Orthorhombic LaMnRuP2 from first principles

This crystal was derived from LaMnRuP2 (I-4m2) by rearranging the Mn and Ru atoms into a pattern of space group F222.

Method
The geometry is from r2SCAN (VASP, 500 eV cutoff) under symmetry constraints. Single-point runs followed with the hybrid HSE06 (VASP). Values from PBEsol (GPAW) follow a separate relaxation.

Computing times, on virtual CPUs of a shared Intel Xeon server
Method | k-points | One run
r2SCAN (VASP) | 6×6×6 | not given
PBEsol (GPAW) | 6×6×6 | 46 min on 8 CPUs
HSE06 (VASP) | 6×6×6 | not given
PBEsol+DMFT (w2dynamics) | 8×8×8 | not given
One run is the wall time to compute the 15-atom cell from scratch, at fixed geometry with those k-points, plus any analysis of its bands, orbitals and charges, which differs between methods. HSE06 (VASP) takes its exact exchange from every second k-point along each axis. DMFT's k-points and times are for primitive cells, which can have fewer atoms, and one run covers its bands and all the iterations of its loop.

The properties listed below are for a state with no moment on Mn. The formation energy's elemental references include antiferromagnetic fcc Mn and orthorhombic P. HSE06 tends to make a metal's bands too wide and its moments too large, so a GGA is often nearer to measurement. The density of states is a broadened average over interpolated bands, and can be 20% or more from the value at the Fermi level itself.

Structure
The crystal is orthorhombic (F222). Its primitive cell in extended XYZ format, in Å:
15
Lattice="-3.9946 -3.9946 0 -1.9973 -1.9973 5.2883 -7.9865 3.9919 0" pbc="T T T"
P -7.988 -3.996 3.717
P -7.912 0.069 3.702
P -4.07 -4.066 3.702
P -1.926 -1.922 1.586
P -5.991 -1.998 1.572
P -6.061 1.92 1.586
Mn -6.003 -3.984 2.644
Mn -5.979 -0.013 2.644
Mn -7.987 1.995 2.644
Ru -9.984 -0.002 2.644
Ru -3.988 -2.004 2.644
Ru -7.994 -1.992 2.644
La -7.981 3.986 0
La -3.994 -0.001 0
La -7.993 0.004 0

Stability
At 0 K, the machine-learned potential SevenNet-l3i5 finds no imaginary vibration in a supercell of 60 atoms.

Properties
Method | Formation energy (eV/atom) | Volume per atom (Å³) | Density of states within 0.4 eV of E_F (states/eV per atom)
r2SCAN | −0.995 | 16.87 | 0.61
HSE06 | n/a | n/a | 0.41
PBEsol | −1.035 | 16.18 | 0.61

It has no band gap in r2SCAN, and the states at the Fermi level are mainly Mn d and Ru d. It has none in HSE06 either. Dynamical mean-field theory (PBEsol+DMFT in w2dynamics; U = 6 eV and J = 0.76 eV on Mn d; U = 4.7 eV and J = 0.62 eV on Ru d; a static U of 2 eV on P p; no 4f states) describes the paramagnet at 600 K. Such results depend on U and J, and some true Mott insulators stay metals. The paramagnet is a Fermi liquid. It has a mass enhancement of 1.2 and no large unscreened d moment.